K7Au5Sb4O16 (P2)

K7Au5Sb4O16 was modelled from Ag3SbO4 (P4122) by replacing 58.3% of the Ag by Na in an ordered pattern, then replacing Na by K, then replacing Ag by Au.

Our DFT code relaxed the cell in PBEsol, with our DFT code's soft PAW datasets, plane waves to 420 eV, Gaussian smearing of 0.02 eV. That geometry also served for the hybrid HSE06 (our DFT code). A copy was also relaxed with the machine-learned potential SevenNet-0.

Computing times, on virtual CPUs of a shared AMD EPYC server
Method | k-points | One run
PBEsol (our DFT code) | 3×3×2 | 90 s on 1 CPU
OFR2 (VASP) | 3×3×2 | not given
r2SCAN (our DFT code) | 3×3×2 | 42 s on 2 CPUs
r2SCANh (our DFT code) | 2×2×1 | 82 s on 2 CPUs
HSE06 (our DFT code) | 3×3×2 | 3.1 min on 4 CPUs
SevenNet-0 | n/a | under 1 s on 1 CPU
One run is the wall time to compute the 32-atom cell from scratch, at fixed geometry with those k-points, plus any analysis of its bands, orbitals and charges, which differs between methods. Semilocal runs correct the energies, forces and stresses of HSE06 (our DFT code) for a coarse k-mesh, and a single run's time leaves them out.

Spin-orbit coupling is left out of the properties listed below, though the crystal holds Sb. The HSE06 k-mesh is coarse, which can put its gap about 0.05 eV off.

The crystal is monoclinic, P2 (No. 3), with a = 7.668 Å, b = 7.064 Å, c = 9.246 Å, β = 91.9°. Its sites are O 2e (0.107, 0.288, 0.708), 2e (0.307, 0.095, 0.039), 2e (0.115, 0.702, 0.761), 2e (0.308, 0.902, 0.454), 2e (0.696, 0.483, 0.034), 2e (0.522, 0.302, 0.220), 2e (0.314, 0.514, 0.525), 2e (0.513, 0.693, 0.279); K 1a (0, 0.258, 0), 1b (0, 0.739, 1/2), 1a (0, 0.797, 0), 1c (1/2, 0.795, 0), 2e (0.215, 0.494, 0.252), 1d (1/2, 0.203, 1/2); Au 2e (0.140, 0.995, 0.733), 2e (0.293, 0.000, 0.247), 1b (0, 0.273, 1/2); Sb 1c (1/2, 0.278, 0), 2e (0.703, 0.503, 0.257), 1d (1/2, 0.721, 1/2).

Method | Band gap (eV) | Formation energy (eV/atom) | Volume per atom (Å³) | Harmonic-mean electron mass (m_e)
PBEsol | 1.06 | −1.179 | 15.64 | 0.632
HSE06 | 2.18 | n/a | n/a | 0.558
SevenNet-0 | n/a | −1.208 | 16.91 | n/a

In PBEsol the gap is indirect; the valence edge is mainly O p and Au d.

At 0 K, r2SCAN in our DFT code finds a vibration that is very soft or unstable.